Relaxed structures: Ca2PI

In Ca2PI, every P atom was replaced by As or Sb. Each began in the structure of Ca2PI, and the atoms and the lattice relaxed within its symmetry.

Ca2SbI (R-3m), relaxed in LDA (CP2K):
{"group": "R-3m", "cell": {"a": 4.504, "c": 21.954}, "sites": [["Ca", "6c", 0, 0, 0.2367], ["I", "3a", 0, 0, 0], ["Sb", "3b", 0, 0, 0.5]]}

Ca2AsI (R-3m), held on the lattice of Ca2PI, relaxed in PBEsol (Quantum ESPRESSO):
{"group": "R-3m", "cell": {"a": 4.243, "c": 21.964}, "sites": [["As", "3b", 0, 0, 0.5], ["Ca", "6c", 0, 0, 0.2328], ["I", "3a", 0, 0, 0]]}

Ca2AsI (R-3m), held on the lattice of Ca2PI, relaxed in LDA (CP2K):
{"group": "R-3m", "cell": {"a": 4.212, "c": 21.679}, "sites": [["As", "3b", 0, 0, 0.5], ["Ca", "6c", 0, 0, 0.2329], ["I", "3a", 0, 0, 0]]}
